Computed properties of RuRh2Al (R3m)

RuRh2Al was modelled from RuRh2Cu (R3m; itself made from Rh by substitution) by replacing Cu by Al.

Method
We optimised the atoms and lattice with plane-wave PBEsol in VASP, keeping the symmetry. For comparison we relaxed it with the machine-learned potential MACE-MPA-0.

Computing times, on virtual CPUs of a shared server
Method | k-points | One run
PBEsol (VASP) | 16×16×16 | 1.8 min on 2 CPUs
MACE-MPA-0 | n/a | under 1 s on 1 CPU
One run is the wall time to compute the 4-atom cell from scratch, at fixed geometry with those k-points, plus any analysis of its bands, orbitals and charges, which differs between methods.

The plasma energy is the unscreened one, from the bands' slopes on the Fermi surface, which was sampled on a fine grid of its own, and not on the k-mesh. It is not the plasmon's energy, which is shifted by transitions between bands. Among metals that have been measured, Drude fits to optical data mostly come within 10% of such values for simple and noble metals. They are up to about 40% lower for transition metals and their compounds, and lower still for strongly correlated ones. The mean over directions is a root mean square, and can be far from the value in any one direction: here the values in the basal plane and along c differ by a factor of up to 1.9. The product ρλ of resistivity and mean free path follows from the Fermi surface alone, which was sampled on a fine grid of its own, and not on the k-mesh. It assumes one mean free path λ for all electrons, and gives neither ρ nor λ by itself. The smaller it is, the less resistivity a thin film's or wire's surfaces add. As a guide to real films it is rough: among metals that have been measured, fits to resistivity against thickness match it for some, and are larger for most, at times tenfold. The mean over directions is a harmonic one, and can be far from the value in any one direction: here the values in the basal plane and along c differ by a factor of up to 3.7.

Structure
The crystal is trigonal (R3m). Its primitive cell in fractional coordinates:
a, b, c = 2.721, 2.721, 8.584 Å; α, β, γ = 99.12°, 99.12°, 60°
Al 0.7507 0.7507 0.252
Ru 0.0014 0.0014 0.0041
Rh 0.2515 0.2515 0.7546
Rh 0.4965 0.4965 0.4894

Properties
Method | Formation energy (eV/atom) | Volume per atom (Å³) | Drude plasma energy (mean over directions), in eV | Resistivity times mean free path, ρλ (mean over directions), in 10⁻¹⁶ Ω m²
PBEsol | −0.240 | 13.53 | 5.43 | 7.66
MACE-MPA-0 | −0.239 | 14.07 | n/a | n/a

It has no band gap in PBEsol, and the states at the Fermi level are mainly Rh d and Ru d.

Stability
At 0 K, MACE-MPA-0 finds no imaginary vibration in a supercell of 64 atoms.